Relaxed structures: Zn2Ga3AlIn2

In Zn2Ga3AlIn2, every Zn atom was replaced by Li, Cd or Hg. Each began in the structure of Zn2Ga3AlIn2, and the atoms and the lattice relaxed within its symmetry.

Zn2Ga3AlIn2 (Immm), relaxed in PBEsol (our DFT code) (doubtful: the k-mesh, or the interpolation on it, may be too coarse):
{"group": "Immm", "cell": {"a": 4.158, "b": 4.196, "c": 17.059}, "sites": [["Al", "2c", 0, 0, 0.5], ["Ga", "2a", 0, 0, 0], ["Ga", "4j", 0, 0.5, 0.1293], ["In", "4j", 0, 0.5, 0.3683], ["Zn", "4i", 0, 0, 0.2499]]}

Zn2Ga3AlIn2 (Immm), relaxed in OFR2 (VASP) (doubtful: the k-mesh, or the interpolation on it, may be too coarse):
{"group": "Immm", "cell": {"a": 4.152, "b": 4.184, "c": 17.026}, "sites": [["Al", "2c", 0, 0, 0.5], ["Ga", "2a", 0, 0, 0], ["Ga", "4j", 0, 0.5, 0.1285], ["In", "4j", 0, 0.5, 0.3682], ["Zn", "4i", 0, 0, 0.2496]]}

Zn2Ga3AlIn2 (Immm), relaxed in r2SCAN+SOC (our DFT code):
{"group": "Immm", "cell": {"a": 4.177, "b": 4.204, "c": 17.096}, "sites": [["Al", "2c", 0, 0, 0.5], ["Ga", "2a", 0, 0, 0], ["Ga", "4j", 0, 0.5, 0.128], ["In", "4j", 0, 0.5, 0.3685], ["Zn", "4i", 0, 0, 0.2495]]}

Zn2Ga3AlIn2 (Immm), relaxed in HSE06 (our DFT code) (doubtful: the k-mesh, or the interpolation on it, may be too coarse):
{"group": "Immm", "cell": {"a": 4.25, "b": 4.263, "c": 17.131}, "sites": [["Al", "2c", 0, 0, 0.5], ["Ga", "2a", 0, 0, 0], ["Ga", "4j", 0, 0.5, 0.1257], ["In", "4j", 0, 0.5, 0.3686], ["Zn", "4i", 0, 0, 0.2494]]}

Zn2Ga3AlIn2 (Immm), relaxed in vdW-DF (SIESTA):
{"group": "Immm", "cell": {"a": 4.359, "b": 4.378, "c": 18.528}, "sites": [["Al", "2c", 0, 0, 0.5], ["Ga", "2a", 0, 0, 0], ["Ga", "4j", 0, 0.5, 0.3655], ["In", "4j", 0, 0.5, 0.1294], ["Zn", "4i", 0, 0, 0.2496]]}

Zn2Ga3AlIn2 (Immm), relaxed in LDA (CP2K) (doubtful: the k-mesh, or the interpolation on it, may be too coarse):
{"group": "Immm", "cell": {"a": 4.126, "b": 4.158, "c": 16.883}, "sites": [["Al", "2c", 0, 0, 0.5], ["Ga", "2a", 0, 0, 0], ["Ga", "4j", 0, 0.5, 0.131], ["In", "4j", 0, 0.5, 0.3683], ["Zn", "4i", 0, 0, 0.2498]]}

Li2Ga3AlIn2 (Immm), relaxed in PBEsol (our DFT code) (doubtful: the k-mesh, or the interpolation on it, may be too coarse):
{"group": "Immm", "cell": {"a": 4.033, "b": 4.322, "c": 16.901}, "sites": [["Al", "2c", 0, 0, 0.5], ["Ga", "2a", 0, 0, 0], ["Ga", "4j", 0, 0.5, 0.1241], ["In", "4j", 0, 0.5, 0.3694], ["Li", "4i", 0, 0, 0.2526]]}

Li2Ga3AlIn2 (Immm), relaxed in HSE06 (our DFT code) (doubtful: the k-mesh, or the interpolation on it, may be too coarse):
{"group": "Immm", "cell": {"a": 4.157, "b": 4.227, "c": 17.159}, "sites": [["Al", "2c", 0, 0, 0.5], ["Ga", "2a", 0, 0, 0], ["Ga", "4j", 0, 0.5, 0.1257], ["In", "4j", 0, 0.5, 0.3696], ["Li", "4i", 0, 0, 0.2505]]}

Cd2Ga3AlIn2 (C2/m), relaxed in PBEsol (our DFT code) (doubtful: the k-mesh, or the interpolation on it, may be too coarse):
{"group": "C2/m", "cell": {"a": 6.034, "b": 17.46, "c": 4.167, "beta": 131.65}, "sites": [["Al", "2b", 0, 0.5, 0], ["Cd", "4g", 0, 0.2536, 0], ["Ga", "2a", 0, 0, 0], ["Ga", "4h", 0, 0.3878, 0.5], ["In", "4h", 0, 0.1234, 0.5]]}

Cd2Ga3AlIn2 (C2/m), relaxed in HSE06 (our DFT code) (doubtful: the k-mesh, or the interpolation on it, may be too coarse):
{"group": "C2/m", "cell": {"a": 6.073, "b": 17.308, "c": 4.218, "beta": 129.21}, "sites": [["Al", "2b", 0, 0.5, 0], ["Cd", "4g", 0, 0.2561, 0], ["Ga", "2a", 0, 0, 0], ["Ga", "4h", 0, 0.3895, 0.5], ["In", "4h", 0, 0.1218, 0.5]]}

Hg2Ga3AlIn2 (Immm), relaxed in PBEsol (our DFT code) (doubtful: the k-mesh, or the interpolation on it, may be too coarse):
{"group": "Immm", "cell": {"a": 4.117, "b": 4.484, "c": 18.276}, "sites": [["Al", "2c", 0, 0, 0.5], ["Ga", "2a", 0, 0, 0], ["Ga", "4j", 0, 0.5, 0.1039], ["Hg", "4i", 0, 0, 0.255], ["In", "4j", 0, 0.5, 0.3767]]}

Hg2Ga3AlIn2 (Immm), relaxed in OFR2 (VASP) (doubtful: the k-mesh, or the interpolation on it, may be too coarse):
{"group": "Immm", "cell": {"a": 4.106, "b": 4.458, "c": 18.675}, "sites": [["Al", "2c", 0, 0, 0.5], ["Ga", "2a", 0, 0, 0], ["Ga", "4j", 0, 0.5, 0.0978], ["Hg", "4i", 0, 0, 0.2575], ["In", "4j", 0, 0.5, 0.3778]]}

Hg2Ga3AlIn2 (Immm), relaxed in HSE06 (our DFT code) (doubtful: the k-mesh, or the interpolation on it, may be too coarse):
{"group": "Immm", "cell": {"a": 4.274, "b": 4.307, "c": 19.181}, "sites": [["Al", "2c", 0, 0, 0.5], ["Ga", "2a", 0, 0, 0], ["Ga", "4j", 0, 0.5, 0.1026], ["Hg", "4i", 0, 0, 0.2505], ["In", "4j", 0, 0.5, 0.3766]]}

Hg2Ga3AlIn2 (Immm), relaxed in LDA (CP2K) (doubtful: the k-mesh, or the interpolation on it, may be too coarse):
{"group": "Immm", "cell": {"a": 4.09, "b": 4.452, "c": 18.0}, "sites": [["Al", "2c", 0, 0, 0.5], ["Ga", "2a", 0, 0, 0], ["Ga", "4j", 0, 0.5, 0.1044], ["Hg", "4i", 0, 0, 0.2551], ["In", "4j", 0, 0.5, 0.376]]}

Li2Ga3AlIn2 (Immm), held on the lattice of Zn2Ga3AlIn2, relaxed in r2SCAN (our DFT code) (doubtful: the k-mesh, or the interpolation on it, may be too coarse):
{"group": "Immm", "cell": {"a": 4.177, "b": 4.205, "c": 17.106}, "sites": [["Al", "2c", 0, 0, 0.5], ["Ga", "2a", 0, 0, 0], ["Ga", "4j", 0, 0.5, 0.1238], ["In", "4j", 0, 0.5, 0.3703], ["Li", "4i", 0, 0, 0.2503]]}

Li2Ga3AlIn2 (Immm), held on the lattice of Zn2Ga3AlIn2, relaxed in PBEsol (our DFT code) (doubtful: the k-mesh, or the interpolation on it, may be too coarse):
{"group": "Immm", "cell": {"a": 4.157, "b": 4.198, "c": 17.061}, "sites": [["Al", "2c", 0, 0, 0.5], ["Ga", "2a", 0, 0, 0], ["Ga", "4j", 0, 0.5, 0.1251], ["In", "4j", 0, 0.5, 0.3695], ["Li", "4i", 0, 0, 0.2504]]}

Li2Ga3AlIn2 (Immm), held on the lattice of Zn2Ga3AlIn2, relaxed in HSE06 (our DFT code) (doubtful: the k-mesh, or the interpolation on it, may be too coarse):
{"group": "Immm", "cell": {"a": 4.251, "b": 4.264, "c": 17.12}, "sites": [["Al", "2c", 0, 0, 0.5], ["Ga", "2a", 0, 0, 0], ["Ga", "4j", 0, 0.5, 0.1251], ["In", "4j", 0, 0.5, 0.37], ["Li", "4i", 0, 0, 0.2501]]}
